Relaxed structures from a DFT study of Mn on Ge's site in GeSi (F-43m)

They can include metastable forms and reference structures, such as a clean host or a free molecule. Learned potentials proposed many of the starting structures, and made any amorphous part.

A periodic cell (Ge26MnSi27, charge -3), relaxed in r2SCAN:
54
Lattice="-8.3202 0 8.3202 0 8.3202 8.3202 -8.3202 8.3202 0" pbc="T T T"
Ge -2.752 5.479 2.748
Ge -5.497 8.282 2.825
Ge -8.261 11.016 2.765
Si -9.717 9.696 4.148
Si -4.164 4.127 4.157
Si -6.927 6.887 4.158
Ge -8.323 8.29 5.535
Ge -2.841 8.286 5.479
Ge -5.572 5.479 5.569
Ge -11.088 11.072 5.558
Si -6.955 4.061 6.94
Si -9.713 6.899 6.926
Si -4.162 6.89 6.922
Si -12.499 9.695 6.928
Si -6.941 9.694 6.929
Si -9.72 12.506 6.922
Mn -8.354 0.322 8.292
Ge -8.328 5.487 8.313
Ge -11.106 8.29 8.317
Ge -5.548 8.289 8.311
Ge -8.326 11.099 8.314
Ge -13.889 11.01 8.382
Ge -11.015 13.935 8.365
Si -9.448 15.5 9.461
Si -9.698 4.061 9.688
Si -12.483 6.887 9.713
Si -6.942 6.9 9.7
Si -15.261 9.453 9.719
Si -9.713 9.695 9.699
Si -4.157 9.696 9.698
Si -12.475 12.496 9.674
Si -6.934 12.509 9.706
Ge -8.373 13.937 11.009
Ge -11.033 16.604 11.02
Ge -8.332 8.291 11.093
Ge -11.106 11.095 11.082
Ge -5.564 11.075 11.073
Ge -13.855 13.851 11.107
Si -9.707 12.514 12.436
Si -9.719 6.89 12.479
Si -12.49 9.708 12.471
Si -6.941 9.699 12.48
Si -15.284 12.499 12.494
Si -12.494 15.313 12.469
Ge -8.397 11.051 13.836
Ge -11.128 13.861 13.833
Ge -13.876 11.095 13.858
Ge -16.597 13.935 13.946
Ge -13.944 16.604 13.929
Si -9.761 9.552 15.184
Si -12.519 12.512 15.258
Si -15.507 15.502 15.511
Ge -11.115 11.045 16.564
Ge -13.954 13.94 16.587

A periodic cell (Ge26MnSi27, charge -3, atomic moments summing to 2 μB), relaxed in r2SCAN:
54
Lattice="-8.3202 0 8.3202 0 8.3202 8.3202 -8.3202 8.3202 0" pbc="T T T"
Si -6.932 6.926 4.127
Si -9.703 9.711 4.127
Si -4.16 4.159 4.161
Ge -8.32 8.311 5.527
Ge -11.104 11.058 5.54
Ge -5.55 5.552 5.551
Ge -8.297 13.866 5.592
Si -6.928 4.145 6.932
Si -9.711 6.931 6.93
Si -4.124 6.926 6.932
Si -12.518 9.709 6.94
Si -6.923 9.698 6.927
Si -9.721 12.46 6.92
Mn -8.319 0.099 8.312
Ge -8.318 5.535 8.323
Ge -11.114 8.311 8.321
Ge -5.522 8.31 8.322
Ge -8.32 11.078 8.321
Ge -11.038 13.876 8.346
Ge -5.596 13.872 8.292
Ge -13.868 11.096 8.372
Si -9.494 15.31 9.509
Si -9.711 4.145 9.711
Si -12.518 6.929 9.708
Si -6.926 6.932 9.715
Si -15.315 9.662 9.663
Si -9.715 9.698 9.718
Si -4.122 9.709 9.705
Si -12.467 12.508 9.7
Si -6.92 12.463 9.72
Ge -8.347 13.87 11.047
Ge -11.002 16.59 11.008
Ge -11.094 5.553 11.088
Ge -8.32 8.31 11.118
Ge -13.893 8.36 11.072
Ge -16.596 11.102 11.1
Ge -11.105 11.095 11.107
Ge -5.538 11.06 11.102
Ge -13.84 13.877 11.118
Si -9.71 6.925 12.514
Si -12.482 9.677 12.477
Si -6.935 9.709 12.517
Si -15.255 12.506 12.491
Si -9.7 12.505 12.471
Si -12.477 15.335 12.481
Ge -11.115 13.876 13.845
Ge -11.076 8.359 13.883
Ge -13.852 11.094 13.856
Ge -8.364 11.1 13.866
Ge -13.952 16.587 13.955
Si -9.658 9.665 15.294
Si -12.488 12.505 15.261
Si -15.458 15.298 15.448
Ge -11.092 11.096 16.593

A periodic cell (Ge26MnSi27, charge -2, atomic moments summing to 0.9 μB), relaxed in r2SCAN:
54
Lattice="-8.3202 0 8.3202 0 8.3202 8.3202 -8.3202 8.3202 0" pbc="T T T"
Si -4.16 4.164 4.16
Si -6.925 6.926 4.155
Si -9.71 9.72 4.153
Ge -8.321 8.315 5.538
Ge -5.559 5.528 5.563
Ge -11.09 11.097 5.551
Si -6.941 4.116 6.935
Si -9.705 6.927 6.933
Si -4.151 6.928 6.926
Si -12.488 9.718 6.931
Si -6.934 9.709 6.933
Si -9.71 12.504 6.929
Mn -8.34 0.136 8.303
Ge -8.321 5.518 8.319
Ge -11.1 8.315 8.318
Ge -5.54 8.313 8.318
Ge -8.32 11.103 8.319
Ge -11.048 13.913 8.345
Ge -13.884 11.053 8.358
Si -9.548 15.398 9.568
Si -9.704 4.116 9.7
Si -12.485 6.927 9.714
Si -6.936 6.928 9.704
Si -15.282 9.553 9.687
Si -9.706 9.708 9.706
Si -4.153 9.72 9.702
Si -12.474 12.494 9.689
Si -6.931 12.506 9.709
Ge -11.077 5.528 11.08
Ge -13.844 8.328 11.117
Ge -8.321 8.313 11.101
Ge -16.602 11.056 11.082
Ge -11.097 11.103 11.091
Ge -5.552 11.096 11.088
Ge -13.858 13.865 11.1
Ge -8.347 13.912 11.053
Ge -11.056 16.635 11.054
Si -9.715 6.928 12.489
Si -12.484 9.716 12.475
Si -6.938 9.722 12.487
Si -15.268 12.497 12.487
Si -9.702 12.509 12.459
Si -12.486 15.293 12.476
Ge -11.123 8.332 13.837
Ge -13.868 11.103 13.864
Ge -8.37 11.081 13.857
Ge -16.614 13.911 13.909
Ge -11.109 13.872 13.852
Ge -13.908 16.635 13.905
Si -9.71 9.618 15.24
Si -12.5 12.507 15.26
Si -15.4 15.399 15.409
Ge -11.099 11.076 16.591
Ge -13.91 13.915 16.613

A periodic cell (Ge26MnSi27, charge -2, atomic moments summing to 2.8 μB), relaxed in r2SCAN:
54
Lattice="-8.3202 0 8.3202 0 8.3202 8.3202 -8.3202 8.3202 0" pbc="T T T"
Si -6.93 6.937 4.128
Si -9.705 9.702 4.124
Si -4.162 4.161 4.16
Ge -5.542 5.565 5.543
Ge -8.318 8.315 5.528
Ge -11.117 11.045 5.529
Ge -8.327 13.847 5.571
Si -6.927 4.166 6.927
Si -9.71 6.94 6.929
Si -4.127 6.938 6.93
Si -12.523 9.698 6.937
Si -6.925 9.7 6.929
Si -9.73 12.438 6.911
Mn -8.309 0.08 8.326
Ge -8.32 5.548 8.32
Ge -11.113 8.314 8.321
Ge -5.526 8.314 8.321
Ge -13.858 11.117 8.348
Ge -8.319 11.079 8.321
Ge -11.061 13.852 8.319
Ge -5.578 13.851 8.313
Si -9.52 15.221 9.527
Si -9.715 4.167 9.712
Si -12.518 6.939 9.706
Si -6.928 6.939 9.713
Si -15.279 9.734 9.698
Si -9.712 9.699 9.713
Si -4.117 9.697 9.708
Si -6.911 12.443 9.728
Si -12.472 12.507 9.71
Ge -11 16.575 11.008
Ge -11.105 5.564 11.093
Ge -8.321 8.314 11.114
Ge -13.883 8.37 11.081
Ge -5.527 11.047 11.11
Ge -16.616 11.123 11.11
Ge -11.097 11.098 11.101
Ge -8.32 13.85 11.066
Ge -13.848 13.884 11.113
Si -9.715 6.935 12.507
Si -12.478 9.697 12.482
Si -6.933 9.701 12.518
Si -15.25 12.508 12.491
Si -9.705 12.506 12.475
Si -12.479 15.322 12.482
Ge -11.109 13.882 13.849
Ge -11.077 8.369 13.881
Ge -13.858 11.098 13.864
Ge -8.345 11.114 13.857
Ge -13.957 16.575 13.956
Si -9.675 9.72 15.272
Si -12.48 12.504 15.254
Si -15.444 15.217 15.428
Ge -11.098 11.108 16.613

A periodic cell (Ge63MnSi64, charge -1, atomic moments summing to 3.5 μB), relaxed in r2SCAN:
128
Lattice="-11.0936 0 11.0936 0 11.0936 11.0936 -11.0936 11.0936 0" pbc="T T T"
Ge -13.815 11.091 2.724
Si -9.702 9.716 4.142
Si -12.465 12.489 4.141
Si -4.159 4.163 4.157
Si -6.936 6.939 4.159
Ge -2.773 2.764 5.537
Ge -5.548 5.549 5.546
Ge -13.865 8.324 5.543
Ge -8.326 8.329 5.542
Ge -11.091 11.094 5.536
Ge -11.091 16.64 5.549
Si -6.937 4.163 6.934
Si -9.708 6.937 6.929
Si -4.161 6.937 6.933
Si -12.479 9.715 6.929
Si -6.929 9.71 6.929
Si -15.259 12.482 6.931
Si -9.708 12.482 6.928
Si -12.484 15.25 6.925
Ge -5.561 2.764 8.323
Ge -2.779 5.535 8.316
Ge -13.866 5.552 8.321
Ge -8.323 5.552 8.323
Ge -16.646 8.324 8.323
Ge -11.095 8.324 8.318
Ge -5.541 8.329 8.325
Ge -13.87 11.094 8.319
Ge -8.317 11.095 8.317
Ge -11.094 13.867 8.317
Ge -11.095 19.391 8.308
Si -9.707 4.154 9.706
Si -12.477 6.938 9.711
Si -6.93 6.938 9.708
Si -15.26 9.715 9.71
Si -9.706 9.711 9.706
Si -4.14 9.717 9.7
Si -18.05 12.487 9.724
Si -12.483 12.482 9.705
Si -6.928 12.482 9.707
Si -15.264 15.249 9.704
Si -9.707 15.255 9.706
Si -12.488 18.016 9.699
Mn -11.087 0.015 11.098
Ge -11.094 5.541 11.094
Ge -13.87 8.325 11.093
Ge -8.318 8.325 11.095
Ge -16.654 11.094 11.098
Ge -11.094 11.096 11.094
Ge -5.534 11.094 11.089
Ge -19.417 13.882 11.124
Ge -13.871 13.867 11.093
Ge -8.318 13.867 11.093
Ge -16.638 16.641 11.096
Ge -11.094 16.641 11.094
Ge -5.549 16.641 11.09
Ge -13.869 19.4 11.094
Ge -8.32 19.4 11.089
Si -12.434 20.745 12.441
Si -12.482 4.155 12.481
Si -15.259 6.938 12.479
Si -9.711 6.938 12.476
Si -18.05 9.718 12.485
Si -12.482 9.711 12.481
Si -6.928 9.716 12.477
Si -20.81 12.489 12.483
Si -15.26 12.482 12.48
Si -9.706 12.483 12.482
Si -4.139 12.487 12.464
Si -18.024 15.267 12.478
Si -12.482 15.255 12.48
Si -6.926 15.251 12.482
Si -15.259 18.022 12.475
Si -9.701 18.018 12.487
Ge -13.865 5.552 13.864
Ge -8.32 5.555 13.868
Ge -16.649 8.33 13.861
Ge -11.092 8.325 13.869
Ge -5.541 8.325 13.864
Ge -19.415 11.135 13.87
Ge -13.87 11.095 13.87
Ge -8.318 11.094 13.869
Ge -22.159 13.888 13.871
Ge -16.646 13.87 13.869
Ge -11.094 13.867 13.87
Ge -5.536 13.858 13.863
Ge -13.868 16.643 13.869
Ge -8.316 16.631 13.87
Ge -11.096 19.395 13.875
Si -15.232 20.809 15.233
Si -12.479 6.937 15.256
Si -15.26 9.71 15.257
Si -9.709 9.715 15.259
Si -18.02 12.475 15.261
Si -12.481 12.482 15.259
Si -6.93 12.481 15.256
Si -20.803 15.269 15.259
Si -15.254 15.252 15.255
Si -9.706 15.251 15.261
Si -18.025 18.036 15.254
Si -12.475 18.02 15.262
Ge -13.864 8.327 16.643
Ge -8.322 8.324 16.644
Ge -16.64 11.105 16.641
Ge -19.412 13.87 16.636
Ge -13.868 13.869 16.647
Ge -8.323 13.859 16.649
Ge -16.64 16.645 16.641
Ge -11.097 16.641 16.639
Ge -16.641 22.182 16.64
Ge -11.098 11.093 16.652
Si -12.488 9.714 18.043
Si -15.259 12.474 18.021
Si -9.723 12.489 18.045
Si -18.026 15.252 18.027
Si -12.476 15.267 18.023
Si -20.805 18.019 18.017
Si -15.254 18.034 18.029
Si -18.049 20.809 18.049
Ge -13.866 11.133 19.412
Ge -16.633 13.869 19.413
Ge -11.123 13.883 19.413
Ge -19.412 16.643 19.412
Ge -8.373 11.091 19.464
Si -12.468 12.482 20.803
Si -15.255 15.265 20.805
Si -18.022 18.022 20.806
Si -20.852 20.742 20.835
Ge -13.862 13.879 22.157

A periodic cell (Ge63MnSi64, charge -2, atomic moments summing to 4 μB), relaxed in r2SCAN:
128
Lattice="-11.0936 0 11.0936 0 11.0936 11.0936 -11.0936 11.0936 0" pbc="T T T"
Si -9.715 9.717 4.128
Si -12.485 12.486 4.138
Si -4.162 4.17 4.159
Si -6.938 6.949 4.154
Ge -2.77 2.774 5.542
Ge -5.55 5.56 5.544
Ge -8.333 8.338 5.534
Ge -11.097 11.097 5.529
Si -6.935 4.17 6.932
Si -9.707 6.938 6.925
Si -4.16 6.947 6.934
Si -12.48 9.714 6.926
Si -6.932 9.711 6.928
Si -15.259 12.487 6.927
Si -9.713 12.481 6.926
Si -12.485 15.265 6.931
Ge -5.551 2.774 8.323
Ge -8.326 5.552 8.325
Ge -2.766 5.565 8.328
Ge -11.097 8.321 8.316
Ge -5.54 8.337 8.329
Ge -13.871 11.096 8.316
Ge -8.319 11.098 8.318
Ge -11.095 13.872 8.316
Si -9.704 4.147 9.703
Si -12.477 6.931 9.709
Si -6.928 6.937 9.707
Si -15.261 9.715 9.707
Si -9.706 9.709 9.705
Si -4.133 9.714 9.711
Si -18.049 12.486 9.702
Si -12.482 12.485 9.704
Si -6.927 12.48 9.712
Si -15.255 15.265 9.702
Si -9.71 15.262 9.707
Si -12.476 18.058 9.711
Ge -11.094 5.534 11.094
Ge -13.87 8.322 11.09
Ge -8.318 8.321 11.097
Ge -16.658 11.097 11.09
Ge -11.094 11.095 11.093
Ge -5.529 11.096 11.097
Ge -19.418 13.867 11.12
Ge -13.87 13.872 11.092
Ge -8.319 13.872 11.093
Ge -16.641 16.638 11.102
Ge -11.095 16.655 11.093
Ge -13.87 19.413 11.131
Mn -11.081 22.132 11.106
Si -20.831 12.479 12.449
Si -12.484 4.147 12.483
Si -15.261 6.938 12.48
Si -9.71 6.93 12.477
Si -18.058 9.717 12.472
Si -12.482 9.709 12.482
Si -6.926 9.714 12.479
Si -15.26 12.481 12.475
Si -9.706 12.485 12.482
Si -4.14 12.486 12.485
Si -18.026 15.255 12.467
Si -12.479 15.262 12.478
Si -6.933 15.265 12.483
Si -15.264 18.019 12.472
Si -9.714 18.06 12.473
Si -12.49 20.811 12.484
Ge -19.431 11.136 13.849
Ge -13.862 5.552 13.862
Ge -16.651 8.338 13.854
Ge -11.09 8.321 13.87
Ge -13.869 11.098 13.869
Ge -8.318 11.095 13.87
Ge -22.16 13.866 13.862
Ge -16.649 13.863 13.868
Ge -11.094 13.872 13.87
Ge -5.545 13.867 13.862
Ge -19.415 16.631 13.866
Ge -13.871 16.641 13.872
Ge -8.331 16.659 13.856
Ge -16.64 19.408 13.87
Ge -11.135 19.415 13.866
Ge -13.875 22.157 13.874
Si -12.481 6.937 15.26
Si -15.258 9.71 15.257
Si -9.708 9.714 15.261
Si -18.027 12.463 15.253
Si -12.476 12.481 15.261
Si -6.929 12.485 15.258
Si -15.251 15.243 15.254
Si -20.815 15.255 15.254
Si -9.704 15.265 15.254
Si -18.03 18.022 15.251
Si -12.47 18.018 15.263
Si -15.261 20.806 15.261
Ge -13.857 8.336 16.649
Ge -16.639 11.105 16.642
Ge -19.413 13.864 16.63
Ge -8.325 13.866 16.643
Ge -22.178 16.638 16.64
Ge -16.639 16.632 16.642
Ge -11.102 16.636 16.643
Ge -19.412 19.408 16.642
Ge -13.868 19.407 16.639
Ge -16.64 22.177 16.64
Ge -11.091 11.096 16.659
Ge -13.865 13.863 16.654
Si -15.25 12.463 18.031
Si -9.703 12.485 18.048
Si -18.027 15.243 18.029
Si -12.463 15.252 18.032
Si -20.809 18.02 18.018
Si -15.248 18.021 18.032
Si -18.019 20.806 18.02
Si -12.476 9.714 18.056
Ge -13.848 11.133 19.434
Ge -16.628 13.863 19.415
Ge -11.119 13.859 19.425
Ge -19.409 16.641 19.409
Ge -13.864 16.628 19.417
Ge -22.149 19.414 19.412
Ge -16.64 19.407 19.412
Ge -19.406 22.157 19.406
Si -12.44 12.461 20.842
Si -15.25 15.252 20.817
Si -18.016 18.018 20.81
Si -20.796 20.811 20.792
Ge -19.414 19.414 22.146
Ge -13.857 13.86 22.161
Ge -16.637 16.636 22.179

A periodic cell (Ge63MnSi64, atomic moments summing to 3 μB), relaxed in r2SCAN:
128
Lattice="-11.0936 0 11.0936 0 11.0936 11.0936 -11.0936 11.0936 0" pbc="T T T"
Ge -5.549 5.549 -0.001
Ge -2.769 0.024 2.77
Ge -5.549 2.776 2.772
Ge -2.766 5.531 2.767
Ge -8.322 5.554 2.772
Ge -11.09 8.334 2.776
Ge -8.268 11.093 2.827
Ge -11.079 13.845 2.765
Si -4.16 4.159 4.16
Si -6.932 6.936 4.161
Si -9.696 9.708 4.172
Si -12.474 12.487 4.168
Ge -5.547 0.009 5.547
Ge -8.321 2.776 5.543
Ge -11.094 5.549 5.544
Ge -5.547 5.547 5.547
Ge -0.001 5.549 5.548
Ge -13.866 8.324 5.548
Ge -5.547 11.092 5.546
Ge -2.772 2.777 5.551
Ge -8.319 8.314 5.557
Ge -11.09 11.093 5.551
Si -6.933 4.158 6.934
Si -9.708 6.926 6.94
Si -4.161 6.936 6.932
Si -12.479 9.709 6.936
Si -6.934 9.709 6.935
Si -15.251 12.481 6.936
Si -9.706 12.486 6.936
Si -12.482 15.26 6.936
Ge -8.326 0.024 8.323
Ge -5.543 2.776 8.321
Ge -8.326 5.531 8.328
Ge -2.771 5.556 8.323
Ge -16.64 8.325 8.322
Ge -11.093 8.318 8.322
Ge -5.553 8.316 8.321
Ge -13.865 11.094 8.322
Ge -8.322 11.094 8.322
Ge -11.094 13.873 8.321
Si -9.719 4.135 9.711
Si -12.479 6.93 9.708
Si -6.94 6.928 9.708
Si -15.251 9.709 9.709
Si -9.708 9.707 9.708
Si -4.168 9.715 9.695
Si -18.021 12.485 9.713
Si -12.48 12.486 9.707
Si -6.937 12.486 9.706
Si -15.252 15.26 9.706
Si -9.707 15.261 9.706
Si -12.477 18.038 9.709
Mn -11.103 0.064 11.087
Ge -11.094 5.536 11.093
Ge -5.545 5.549 11.092
Ge -19.417 8.339 11.097
Ge -13.865 8.318 11.093
Ge -8.322 8.318 11.095
Ge -2.76 8.35 11.088
Ge -16.636 11.094 11.097
Ge -11.094 11.096 11.093
Ge -5.551 11.095 11.091
Ge -19.428 13.841 11.106
Ge -13.866 13.873 11.093
Ge -8.322 13.873 11.095
Ge -11.093 16.647 11.094
Si -12.475 4.135 12.469
Si -15.247 6.926 12.479
Si -9.71 6.929 12.477
Si -18.017 9.71 12.491
Si -12.479 9.707 12.479
Si -6.936 9.71 12.477
Si -20.755 12.412 12.533
Si -15.252 12.486 12.48
Si -9.707 12.484 12.479
Si -4.164 12.488 12.47
Si -18.031 15.248 12.481
Si -12.481 15.261 12.48
Si -6.934 15.26 12.481
Si -15.25 18.039 12.478
Si -9.708 18.037 12.48
Si -12.465 20.822 12.489
Ge -8.322 5.542 13.865
Ge -16.631 8.314 13.867
Ge -11.093 8.318 13.864
Ge -5.548 8.325 13.865
Ge -13.865 11.095 13.865
Ge -8.322 11.093 13.864
Ge -16.639 13.87 13.869
Ge -11.092 13.873 13.865
Ge -13.865 16.653 13.866
Si -12.479 6.928 15.247
Si -12.481 12.486 15.249
Si -6.936 12.48 15.25
Si -15.253 9.709 15.252
Si -9.71 9.71 15.25
Si -18.001 12.484 15.279
Si -20.8 15.251 15.253
Si -15.252 15.262 15.252
Si -9.706 15.26 15.252
Si -18.031 18.028 15.25
Si -12.477 18.032 15.257
Si -15.251 20.798 15.251
Ge -13.866 8.316 16.633
Ge -8.323 8.325 16.639
Ge -11.096 11.095 16.636
Ge -19.411 13.87 16.641
Ge -13.869 13.87 16.638
Ge -16.642 16.647 16.639
Si -12.492 9.715 18.018
Si -15.281 12.486 17.999
Si -9.717 12.49 18.021
Si -18.028 15.261 18.028
Si -12.481 15.258 18.021
Si -20.803 18.036 18.028
Si -15.253 18.028 18.028
Si -18.031 20.798 18.029
Ge -11.099 8.346 19.421
Ge -13.919 11.103 19.361
Ge -16.642 13.87 19.412
Ge -11.119 13.856 19.41
Ge -13.867 16.638 19.413
Ge -19.415 16.652 19.415
Si -12.528 12.433 20.744
Si -15.257 15.256 20.799
Si -18.026 18.034 20.803
Si -20.8 20.823 20.809
Ge -13.865 13.852 22.163

A periodic cell (Ge63MnSi64, charge +1, atomic moments summing to 2.5 μB), relaxed in r2SCAN:
128
Lattice="-11.0936 0 11.0936 0 11.0936 11.0936 -11.0936 11.0936 0" pbc="T T T"
Ge -2.774 2.776 0.014
Ge -5.544 5.546 0.008
Ge -8.312 8.315 0.009
Ge -2.779 0.011 2.78
Ge -5.549 2.78 2.777
Ge -0.013 2.778 2.776
Ge -8.319 5.548 2.775
Ge -2.778 5.551 2.777
Ge -11.085 8.315 2.781
Ge -5.546 8.321 2.775
Ge -8.315 11.083 2.779
Si -4.161 4.163 4.161
Si -6.934 6.936 4.159
Si -9.708 9.707 4.165
Si -12.483 12.483 4.165
Ge -5.547 0.009 5.547
Ge -8.317 2.779 5.544
Ge -2.777 2.779 5.55
Ge -11.087 5.545 5.55
Ge -0.007 5.546 5.545
Ge -5.547 5.552 5.547
Ge -8.319 8.321 5.548
Ge -2.776 8.321 5.546
Ge -11.098 11.094 5.545
Ge -5.545 11.086 5.548
Ge -13.865 8.323 5.551
Ge -8.323 13.864 5.552
Si -6.932 4.163 6.932
Si -9.706 6.936 6.934
Si -4.159 6.936 6.934
Si -12.479 9.709 6.936
Si -6.935 9.708 6.936
Si -15.252 12.482 6.935
Si -9.713 12.477 6.935
Si -12.48 15.254 6.936
Ge -8.312 0.011 8.312
Ge -11.08 2.777 8.319
Ge -5.545 2.779 8.317
Ge -13.861 5.549 8.326
Ge -2.775 5.548 8.319
Ge -8.317 5.551 8.317
Ge -16.636 8.323 8.322
Ge -11.092 8.322 8.321
Ge -5.548 8.32 8.319
Ge -0.008 8.315 8.313
Ge -13.867 11.096 8.32
Ge -8.321 11.096 8.321
Ge -2.777 11.082 8.317
Ge -11.095 13.868 8.322
Ge -5.551 13.863 8.324
Ge -8.324 16.638 8.324
Si -9.703 4.167 9.705
Si -12.476 6.938 9.711
Si -6.933 6.935 9.706
Si -15.25 9.709 9.708
Si -9.707 9.71 9.707
Si -4.164 9.706 9.708
Si -18.022 12.483 9.704
Si -12.48 12.481 9.707
Si -6.935 12.476 9.713
Si -15.252 15.254 9.708
Si -9.711 15.253 9.71
Si -12.48 18.026 9.707
Ge -8.317 2.778 11.082
Ge -11.092 5.546 11.094
Ge -5.548 5.546 11.088
Ge -13.866 8.322 11.095
Ge -8.32 8.322 11.091
Ge -2.779 8.316 11.087
Ge -16.642 11.095 11.089
Ge -11.093 11.097 11.093
Ge -5.544 11.092 11.098
Ge -13.866 13.868 11.093
Ge -8.322 13.868 11.094
Ge -11.094 16.645 11.093
Mn -11.087 22.168 11.097
Si -12.482 4.168 12.482
Si -15.252 6.937 12.48
Si -9.709 6.938 12.477
Si -18.021 9.709 12.479
Si -12.479 9.71 12.479
Si -6.936 9.708 12.479
Si -20.791 12.49 12.488
Si -15.252 12.478 12.474
Si -9.707 12.481 12.48
Si -4.165 12.482 12.484
Si -18.024 15.256 12.488
Si -12.477 15.254 12.476
Si -6.936 15.253 12.479
Si -15.26 18.022 12.488
Si -9.707 18.026 12.48
Si -12.495 20.788 12.497
Ge -8.324 5.55 13.862
Ge -11.096 8.322 13.866
Ge -5.548 8.324 13.865
Ge -13.866 11.097 13.865
Ge -8.32 11.096 13.867
Ge -16.636 13.865 13.864
Ge -11.093 13.868 13.866
Ge -13.863 16.64 13.863
Si -9.707 9.708 15.25
Si -12.481 6.937 15.253
Si -15.251 9.709 15.25
Si -18.022 12.49 15.258
Si -12.474 12.477 15.252
Si -6.935 12.482 15.252
Si -20.791 15.255 15.256
Si -15.253 15.257 15.253
Si -9.707 15.254 15.252
Si -18.025 18.025 15.252
Si -12.489 18.021 15.262
Si -15.258 20.793 15.259
Ge -8.321 8.322 16.636
Ge -11.089 11.093 16.641
Ge -13.863 13.865 16.635
Ge -16.64 16.641 16.64
Si -12.478 9.707 18.021
Si -15.255 12.49 18.024
Si -9.703 12.483 18.021
Si -18.025 15.256 18.027
Si -12.488 15.254 18.026
Si -20.79 18.021 18.019
Si -15.252 18.024 18.027
Si -18.02 20.791 18.02
Si -12.483 12.485 20.795
Si -15.254 15.253 20.792
Si -18.018 18.021 20.79
Si -20.781 20.787 20.782

A periodic cell (Ge63MnSi64, charge -1, atomic moments summing to 3.5 μB), relaxed in r2SCAN:
128
Lattice="-11.0936 0 11.0936 0 11.0936 11.0936 -11.0936 11.0936 0" pbc="T T T"
Si -4.162 4.162 4.162
Si -6.935 6.934 4.16
Si -9.706 9.711 4.15
Si -12.482 12.487 4.156
Ge -5.543 -0.001 5.543
Ge 0 5.548 5.546
Ge -11.095 5.552 5.545
Ge -8.324 8.325 5.544
Ge -11.095 11.096 5.54
Ge -5.55 5.548 5.55
Ge -13.868 13.867 5.55
Si -6.938 4.157 6.937
Si -9.704 6.934 6.932
Si -4.159 6.935 6.935
Si -12.479 9.709 6.93
Si -6.931 9.706 6.931
Si -15.259 12.483 6.937
Si -9.706 12.479 6.929
Si -12.482 15.257 6.935
Ge -8.326 5.544 8.325
Ge -11.094 8.321 8.319
Ge -5.544 8.325 8.323
Ge -13.869 11.094 8.32
Ge -8.318 11.095 8.318
Ge -16.652 13.861 8.331
Ge -11.093 13.867 8.318
Ge -13.865 16.645 8.327
Si -9.712 4.152 9.71
Si -12.481 6.934 9.707
Si -6.932 6.934 9.704
Si -15.26 9.708 9.707
Si -9.706 9.709 9.706
Si -4.149 9.711 9.705
Si -18.051 12.472 9.71
Si -12.482 12.483 9.706
Si -6.929 12.479 9.706
Si -15.257 15.254 9.707
Si -9.706 15.255 9.706
Si -12.472 18.04 9.703
Mn -11.062 0.006 11.06
Ge -16.64 5.548 11.093
Ge -11.095 5.546 11.095
Ge -5.546 5.552 11.095
Ge -13.871 8.322 11.094
Ge -8.319 8.321 11.093
Ge -16.652 11.093 11.094
Ge -11.095 11.095 11.094
Ge -5.539 11.096 11.094
Ge -19.432 13.857 11.111
Ge -13.87 13.867 11.096
Ge -8.318 13.867 11.092
Ge -11.092 16.645 11.091
Ge -13.848 19.433 11.101
Si -12.484 4.16 12.484
Si -15.26 6.937 12.484
Si -9.707 6.934 12.481
Si -18.048 9.707 12.475
Si -12.483 9.708 12.482
Si -6.93 9.71 12.479
Si -20.837 12.485 12.497
Si -15.26 12.478 12.479
Si -9.706 12.482 12.481
Si -4.155 12.488 12.482
Si -18.026 15.254 12.474
Si -12.478 15.255 12.478
Si -6.935 15.257 12.482
Si -15.243 18.033 12.471
Si -9.704 18.039 12.472
Si -12.471 20.846 12.473
Ge -11.101 19.432 13.849
Ge -13.868 5.551 13.867
Ge -16.649 8.33 13.864
Ge -11.095 8.321 13.87
Ge -19.424 11.112 13.86
Ge -13.87 11.095 13.869
Ge -8.321 11.094 13.869
Ge -22.177 13.883 13.878
Ge -16.643 13.869 13.867
Ge -11.096 13.867 13.869
Ge -5.55 13.867 13.867
Ge -19.413 16.637 13.866
Ge -13.865 16.644 13.864
Ge -8.327 16.645 13.864
Ge -16.631 19.416 13.863
Ge -13.868 22.183 13.868
Si -18.024 18.03 15.247
Si -12.472 18.033 15.243
Si -12.485 6.937 15.259
Si -15.258 9.708 15.257
Si -9.707 9.707 15.258
Si -18.026 12.477 15.252
Si -12.479 12.478 15.259
Si -6.936 12.483 15.258
Si -20.807 15.264 15.262
Si -15.252 15.255 15.252
Si -9.707 15.254 15.256
Si -15.254 20.81 15.254
Ge -13.865 8.33 16.648
Ge -16.642 11.099 16.641
Ge -19.413 13.868 16.634
Ge -13.867 13.869 16.643
Ge -16.64 16.642 16.638
Ge -19.411 19.41 16.641
Ge -13.863 19.415 16.631
Ge -11.094 11.093 16.651
Ge -8.331 13.861 16.65
Si -12.475 9.708 18.046
Si -15.253 12.477 18.024
Si -9.711 12.472 18.049
Si -18.026 15.25 18.025
Si -12.474 15.255 18.025
Si -20.804 18.016 18.017
Si -15.248 18.029 18.024
Si -18.017 20.804 18.017
Ge -13.86 11.113 19.422
Ge -16.635 13.868 19.413
Ge -11.113 13.857 19.43
Ge -19.41 16.64 19.41
Ge -13.866 16.637 19.412
Ge -22.157 19.404 19.403
Ge -16.642 19.41 19.41
Ge -19.41 22.153 19.409
Si -12.498 12.487 20.835
Si -15.263 15.264 20.807
Si -18.018 18.017 20.804
Si -20.798 20.784 20.797
Ge -13.878 13.883 22.176
Ge -19.405 19.404 22.157
